Crystal record: YAg2O4 (I41/a)

YAg2O4 was built from LaCu2O4 (I41/a) by replacing La by Y, then replacing Cu by Ag.

Method
r2SCAN: meta-GGA DFT (VASP), gave the structure
MACE-MPA-0: machine-learned potential, relaxed for itself

Computing times, on virtual CPUs of a shared Intel Xeon server
Method | k-points | One run
r2SCAN (VASP) | 8×8×8 | 4.5 min on 16 CPUs
HSE06 (VASP) | 4×4×4 | 60 min on 16 CPUs
MACE-MPA-0 | n/a | under 1 s on 1 CPU
One run is the wall time to compute the 14-atom cell from scratch, at fixed geometry with those k-points, plus any analysis of its bands, orbitals and charges, which differs between methods.

The density of states is a broadened average over interpolated bands, and can be 20% or more from the value at the Fermi level itself. A review of the runs doubts the density of states, as a missing or small moment may come from starting with too little spin, or none.

Structure
The crystal is tetragonal (I41/a). Its primitive cell in POSCAR format:
YAg2O4
1.0
-2.9541 2.9541 5.0388
2.9541 -2.9541 5.0388
2.9541 2.9541 -5.0388
O Ag Y
8 4 2
Direct
0.7593 0.6002 0.4715
0.9907 0.6498 0.0285
0.3502 0.3787 0.3409
0.3998 0.8713 0.1591
0.1287 0.2878 0.5285
0.6213 0.9622 0.9715
0.0378 0.0093 0.6591
0.7122 0.2407 0.8409
0.875 0.625 0.25
0.375 0.625 0.25
0.375 0.625 0.75
0.375 0.125 0.75
0.75 0.25 0.5
0 0 0

Properties
Property | Method and value
Formation energy (eV/atom) | r2SCAN gives −1.545, MACE-MPA-0 gives −1.478
Volume per atom (Å³) | r2SCAN gives 12.56, MACE-MPA-0 gives 12.89
Bulk modulus (GPa) | MACE-MPA-0 gives 134
Density of states within 0.4 eV of E_F (states/eV per atom) | r2SCAN gives 0.52

It has no band gap in r2SCAN, and the states at the Fermi level are mainly O p and Ag d.

Stability
At 0 K, MACE-MPA-0 finds no imaginary vibration at the zone centre.